Relaxed structures: InGaTe2

Hydrostatic pressure was applied to InGaTe2. The atoms and the lattice relaxed at each pressure.

InGaTe2 (I4/mcm), relaxed in LDA (VASP):
{"group": "I4/mcm", "cell": {"a": 8.174, "c": 6.616}, "sites": [["Ga", "4b", 0, 0.5, 0.25], ["In", "4a", 0, 0, 0.25], ["Te", "8h", 0.1778, 0.3222, 0.5]]}

InGaTe2 (I4/mcm), relaxed in HISS+SOC (our DFT code):
{"group": "I4/mcm", "cell": {"a": 8.505, "c": 6.78}, "sites": [["Ga", "4b", 0, 0.5, 0.25], ["In", "4a", 0, 0, 0.25], ["Te", "8h", 0.1675, 0.3325, 0.5]]}

InGaTe2 (I4/mcm), at 1 GPa, relaxed in r2SCAN (our DFT code):
{"group": "I4/mcm", "cell": {"a": 8.398, "c": 6.735}, "sites": [["Ga", "4b", 0, 0.5, 0.25], ["In", "4a", 0, 0, 0.25], ["Te", "8h", 0.1718, 0.3282, 0.5]]}

InGaTe2 (I4/mcm), at 1 GPa, relaxed in PBEsol (our DFT code):
{"group": "I4/mcm", "cell": {"a": 8.158, "c": 6.639}, "sites": [["Ga", "4b", 0, 0.5, 0.25], ["In", "4a", 0, 0, 0.25], ["Te", "8h", 0.179, 0.321, 0.5]]}

InGaTe2 (I4/mcm), at 1 GPa, relaxed in r2SCAN+rVV10 (our DFT code):
{"group": "I4/mcm", "cell": {"a": 8.291, "c": 6.702}, "sites": [["Ga", "4b", 0, 0.5, 0.25], ["In", "4a", 0, 0, 0.25], ["Te", "8h", 0.1742, 0.3258, 0.5]]}

InGaTe2 (I4/mcm), at 1 GPa, relaxed in HISS+SOC (our DFT code):
{"group": "I4/mcm", "cell": {"a": 8.379, "c": 6.729}, "sites": [["Ga", "4b", 0, 0.5, 0.25], ["In", "4a", 0, 0, 0.25], ["Te", "8h", 0.1702, 0.3298, 0.5]]}

InGaTe2 (I4/mcm), at 1 GPa, relaxed in HSE06 (VASP):
{"group": "I4/mcm", "cell": {"a": 8.369, "c": 6.736}, "sites": [["Ga", "4b", 0, 0.5, 0.25], ["In", "4a", 0, 0, 0.25], ["Te", "8h", 0.1722, 0.3278, 0.5]]}

InGaTe2 (I4/mcm), at 1 GPa, relaxed in LDA (CP2K):
{"group": "I4/mcm", "cell": {"a": 8.131, "c": 6.616}, "sites": [["Ga", "4b", 0, 0.5, 0.25], ["In", "4a", 0, 0, 0.25], ["Te", "8h", 0.1784, 0.3216, 0.5]]}

InGaTe2 (I4/mcm), at 2 GPa, relaxed in r2SCAN (our DFT code):
{"group": "I4/mcm", "cell": {"a": 8.293, "c": 6.694}, "sites": [["Ga", "4b", 0, 0.5, 0.25], ["In", "4a", 0, 0, 0.25], ["Te", "8h", 0.1739, 0.3261, 0.5]]}

InGaTe2 (I4/mcm), at 2 GPa, relaxed in PBEsol (our DFT code):
{"group": "I4/mcm", "cell": {"a": 8.022, "c": 6.653}, "sites": [["Ga", "4b", 0, 0.5, 0.25], ["In", "4a", 0, 0, 0.25], ["Te", "8h", 0.1817, 0.3183, 0]]}

InGaTe2 (I4/mcm), at 2 GPa, relaxed in r2SCAN+rVV10 (our DFT code):
{"group": "I4/mcm", "cell": {"a": 8.199, "c": 6.664}, "sites": [["Ga", "4b", 0, 0.5, 0.25], ["In", "4a", 0, 0, 0.25], ["Te", "8h", 0.1761, 0.3239, 0.5]]}

InGaTe2 (I4/mcm), at 2 GPa, relaxed in HISS+SOC (our DFT code):
{"group": "I4/mcm", "cell": {"a": 8.267, "c": 6.691}, "sites": [["Ga", "4b", 0, 0.5, 0.25], ["In", "4a", 0, 0, 0.25], ["Te", "8h", 0.1726, 0.3274, 0.5]]}

InGaTe2 (I4/mcm), at 2 GPa, relaxed in HSE06 (VASP):
{"group": "I4/mcm", "cell": {"a": 8.244, "c": 6.695}, "sites": [["Ga", "4b", 0, 0.5, 0.25], ["In", "4a", 0, 0, 0.25], ["Te", "8h", 0.1749, 0.3251, 0.5]]}

InGaTe2 (I4/mcm), at 2 GPa, relaxed in LDA (CP2K):
{"group": "I4/mcm", "cell": {"a": 8.008, "c": 6.628}, "sites": [["Ga", "4b", 0, 0.5, 0.25], ["In", "4a", 0, 0, 0.25], ["Te", "8h", 0.1809, 0.3191, 0]]}

InGaTe2 (I4/mcm), at 4 GPa, relaxed in PBEsol (our DFT code):
{"group": "I4/mcm", "cell": {"a": 7.809, "c": 6.661}, "sites": [["Ga", "4b", 0, 0.5, 0.25], ["In", "4a", 0, 0, 0.25], ["Te", "8h", 0.1868, 0.3132, 0]]}

InGaTe2 (I4/mcm), at 4 GPa, relaxed in vdW-DF3-opt1 (Quantum ESPRESSO):
{"group": "I4/mcm", "cell": {"a": 7.864, "c": 6.704}, "sites": [["Ga", "4b", 0, 0.5, 0.25], ["In", "4a", 0, 0, 0.25], ["Te", "8h", 0.1862, 0.3138, 0]]}

InGaTe2 (I4/mcm), at 4 GPa, relaxed in r2SCAN+rVV10 (our DFT code):
{"group": "I4/mcm", "cell": {"a": 8.045, "c": 6.603}, "sites": [["Ga", "4b", 0, 0.5, 0.25], ["In", "4a", 0, 0, 0.25], ["Te", "8h", 0.1793, 0.3207, 0]]}

InGaTe2 (I4/mcm), at 4 GPa, relaxed in HISS+SOC (our DFT code):
{"group": "I4/mcm", "cell": {"a": 8.1, "c": 6.63}, "sites": [["Ga", "4b", 0, 0.5, 0.25], ["In", "4a", 0, 0, 0.25], ["Te", "8h", 0.1761, 0.3239, 0]]}

InGaTe2 (I4/mcm), at 4 GPa, relaxed in HSE06 (VASP):
{"group": "I4/mcm", "cell": {"a": 8.111, "c": 6.634}, "sites": [["Ga", "4b", 0, 0.5, 0.25], ["In", "4a", 0, 0, 0.25], ["Te", "8h", 0.1773, 0.3227, 0]]}
